Relaxed structures: Cs2SnI6

A uniaxial stress strained Cs2SnI6 along [001]. Positive strain is tensile. The atoms and the rest of the lattice relaxed, so that the only stress is the imposed one.

Cs2SnI6 (Fm-3m), relaxed in LDA (SIESTA):
{"group": "Fm-3m", "cell": {"a": 11.334}, "sites": [["Cs", "8c", 0.25, 0.25, 0.25], ["I", "24e", 0, 0, 0.2534], ["Sn", "4a", 0, 0, 0]]}

Cs2SnI6 (Fm-3m), -2% uniaxial strain along [001], relaxed in r2SCAN (VASP):
{"group": "I4/mmm", "cell": {"a": 8.435, "c": 11.605}, "sites": [["Cs", "4d", 0, 0.5, 0.25], ["I", "4e", 0, 0, 0.2478], ["I", "8h", 0.2421, 0.2421, 0], ["Sn", "2a", 0, 0, 0]]}

Cs2SnI6 (Fm-3m), -2% uniaxial strain along [001], relaxed in LDA (SIESTA):
{"group": "I4/mmm", "cell": {"a": 8.082, "c": 11.106}, "sites": [["Cs", "4d", 0, 0.5, 0.25], ["I", "4e", 0, 0, 0.2581], ["I", "8h", 0.2485, 0.2485, 0.5], ["Sn", "2a", 0, 0, 0]]}

Cs2SnI6 (Fm-3m), -1% uniaxial strain along [001], relaxed in r2SCAN (VASP):
{"group": "I4/mmm", "cell": {"a": 8.402, "c": 11.723}, "sites": [["Cs", "4d", 0, 0.5, 0.25], ["I", "4e", 0, 0, 0.2457], ["I", "8h", 0.2429, 0.2429, 0], ["Sn", "2a", 0, 0, 0]]}

Cs2SnI6 (Fm-3m), -1% uniaxial strain along [001], relaxed in LDA (SIESTA):
{"group": "I4/mmm", "cell": {"a": 8.048, "c": 11.22}, "sites": [["Cs", "4d", 0, 0.5, 0.25], ["I", "4e", 0, 0, 0.2557], ["I", "8h", 0.2476, 0.2476, 0.5], ["Sn", "2a", 0, 0, 0]]}

Cs2SnI6 (Fm-3m), +1% uniaxial strain along [001], relaxed in r2SCAN (VASP):
{"group": "I4/mmm", "cell": {"a": 8.344, "c": 11.96}, "sites": [["Cs", "4d", 0, 0.5, 0.25], ["I", "4e", 0, 0, 0.2417], ["I", "8h", 0.2443, 0.2443, 0], ["Sn", "2a", 0, 0, 0]]}

Cs2SnI6 (Fm-3m), +1% uniaxial strain along [001], relaxed in LDA (SIESTA):
{"group": "I4/mmm", "cell": {"a": 7.981, "c": 11.446}, "sites": [["Cs", "4d", 0, 0.5, 0.25], ["I", "4e", 0, 0, 0.2512], ["I", "8h", 0.2456, 0.2456, 0.5], ["Sn", "2a", 0, 0, 0]]}

Cs2SnI6 (Fm-3m), +2% uniaxial strain along [001], relaxed in r2SCAN (VASP):
{"group": "I4/mmm", "cell": {"a": 8.319, "c": 12.079}, "sites": [["Cs", "4d", 0, 0.5, 0.25], ["I", "4e", 0, 0, 0.2398], ["I", "8h", 0.2449, 0.2449, 0], ["Sn", "2a", 0, 0, 0]]}

Cs2SnI6 (Fm-3m), +2% uniaxial strain along [001], relaxed in LDA (SIESTA):
{"group": "I4/mmm", "cell": {"a": 7.956, "c": 11.56}, "sites": [["Cs", "4d", 0, 0.5, 0.25], ["I", "4e", 0, 0, 0.2493], ["I", "8h", 0.2449, 0.2449, 0.5], ["Sn", "2a", 0, 0, 0]]}

Cs2SnI6 (Fm-3m), +2% uniaxial strain along [001], other dimensions held, relaxed in r2SCAN (VASP):
{"group": "I4/mmm", "cell": {"a": 8.373, "c": 12.079}, "sites": [["Cs", "4d", 0, 0.5, 0.25], ["I", "4e", 0, 0, 0.2397], ["I", "8h", 0.2436, 0.2436, 0], ["Sn", "2a", 0, 0, 0]]}

Cs2SnI6 (Fm-3m), +2% uniaxial strain along [001], other dimensions held, relaxed in LDA (SIESTA):
{"group": "I4/mmm", "cell": {"a": 8.014, "c": 11.56}, "sites": [["Cs", "4d", 0, 0.5, 0.25], ["I", "4e", 0, 0, 0.2494], ["I", "8h", 0.2462, 0.2462, 0.5], ["Sn", "2a", 0, 0, 0]]}
